AgCu5I6 (Pm)

The starting structure is that of CuI (F-43m), with 1/6 of the Cu replaced by Ag in one ordered arrangement.

We optimised the atoms and lattice with plane-wave PBE in GPAW, keeping the symmetry. For comparison we relaxed it with the machine-learned potential SevenNet-0.

Computing times, on virtual CPUs of a shared server
Method | k-points | One run
PBE (GPAW) | 3×6×2 | 3.5 min on 2 CPUs
r2SCAN (VASP) | 3×6×2 | not given
SevenNet-0 | n/a | under 1 s on 1 CPU
One run is the wall time to compute the 12-atom cell from scratch, at fixed geometry with those k-points, plus any analysis of its bands, orbitals and charges, which differs between methods.

The formation energy's elemental references include the I2 molecule.

data_AgCu5I6
_symmetry_space_group_name_H-M 'Pm'
_symmetry_Int_Tables_number 6
_cell_length_a 7.595
_cell_length_b 4.362
_cell_length_c 10.766
_cell_angle_alpha 90
_cell_angle_beta 90.21
_cell_angle_gamma 90
loop_
_atom_site_label
_atom_site_fract_x
_atom_site_fract_y
_atom_site_fract_z
Cu1 0.4987 0.5 0.2488
Cu2 0.8302 0.5 0.5939
Cu3 0.6615 0 0.9185
Cu4 0.336 0 0.5842
Cu5 0.1735 0.5 0.9083
Ag1 0.002 0 0.2427
I1 0.0017 0 0.9809
I2 0.499 0.5 0.0023
I3 0.3492 0 0.3381
I4 0.1683 0.5 0.6619
I5 0.8164 0.5 0.3481
I6 0.6635 0 0.6724

Cu has 4 I at 2.64 to 2.67 Å; Ag has 4 I at 2.82 to 2.84 Å.

Property | PBE | SevenNet-0
Formation energy (eV/atom) | −0.260 | −0.282
Bulk modulus (GPa) | 36 | 38
Shear modulus (GPa) | 12 | 11

At 0 K, PBE finds no imaginary vibration at the zone centre.